Relaxed structures: Cu2HgGeS4

In Cu2HgGeS4, a fraction x of the S atoms was replaced by Te. Every composition used one cell of 16 atoms with 8 of these sites, and the atoms and the lattice relaxed.

Cu2HgGeS4 (Pmn21), relaxed in r2SCAN (VASP):
{"group": "Pmn2_1", "cell": {"a": 7.71, "b": 6.542, "c": 6.316}, "sites": [["Cu", "4b", 0.2491, 0.83, 0.9984], ["Ge", "2a", 0, 0.3221, 0.9953], ["Hg", "2a", 0, 0.6547, 0.5038], ["S", "2a", 0, 0.2903, 0.3503], ["S", "2a", 0, 0.6565, 0.9079], ["S", "4b", 0.2294, 0.1554, 0.8603]]}

Cu4Hg2Ge2Te3S5 (Pm), relaxed in PBEsol (Quantum ESPRESSO):
{"group": "Pm", "cell": {"a": 6.613, "b": 8.036, "c": 6.777, "beta": 90.11}, "sites": [["Cu", "2c", 0.4861, 0.2794, 0.8483], ["Cu", "2c", 0.9731, 0.2541, 0.13], ["Ge", "1a", 0.0309, 0, 0.6892], ["Ge", "1b", 0.5328, 0.5, 0.3359], ["Hg", "1a", 0.5255, 0, 0.3377], ["Hg", "1b", 0.989, 0.5, 0.6724], ["S", "1b", 0.6009, 0.5, 0.6719], ["S", "2c", 0.1456, 0.2355, 0.8461], ["S", "2c", 0.6375, 0.2755, 0.152], ["Te", "1a", 0.1059, 0, 0.3144], ["Te", "1a", 0.6396, 0, 0.7319], ["Te", "1b", 0.1414, 0.5, 0.294]]}

Cu2HgGeTe2S2 (Pmn21), relaxed in PBEsol (Quantum ESPRESSO):
{"group": "Pmn2_1", "cell": {"a": 8.167, "b": 6.945, "c": 6.679}, "sites": [["Cu", "4b", 0.2489, 0.1318, 0.524], ["Ge", "2a", 0, 0.3088, 0.9686], ["Hg", "2a", 0, 0.665, 0.482], ["S", "4b", 0.2301, 0.1493, 0.8591], ["Te", "2a", 0, 0.2829, 0.3591], ["Te", "2a", 0, 0.6809, 0.8988]]}

Cu4Hg2Ge2Te7S (P1), relaxed in PBEsol (Quantum ESPRESSO):
16
Lattice="8.5522 -0.0259 0.0229 -0.0221 7.2354 0.008 0.0188 0.0077 6.9628" pbc="T T T"
Cu 6.324 6.026 0.386
Te 2.263 6.15 2.488
Te 8.486 2.077 2.568
S 6.275 6.031 2.61
Te 4.372 2.347 2.75
Cu 6.387 0.881 3.417
Cu 2.164 1.301 3.403
Ge 4.43 4.909 3.412
Hg 8.509 4.727 3.496
Te 2.084 1.149 5.943
Te 6.538 1.001 6.001
Te 4.295 5.194 6.049
Te 8.427 4.946 6.306
Ge 8.56 2.398 6.911
Hg 4.344 2.544 6.913
Cu 2.075 6.021 6.915

Cu2HgGeTe4 (Pmn21), relaxed in PBEsol (Quantum ESPRESSO):
{"group": "Pmn2_1", "cell": {"a": 8.678, "b": 7.344, "c": 7.058}, "sites": [["Cu", "4b", 0.2484, 0.831, 0.999], ["Ge", "2a", 0, 0.3317, 0.9951], ["Hg", "2a", 0, 0.652, 0.4974], ["Te", "2a", 0, 0.2909, 0.3682], ["Te", "2a", 0, 0.6777, 0.8961], ["Te", "4b", 0.239, 0.153, 0.8599]]}
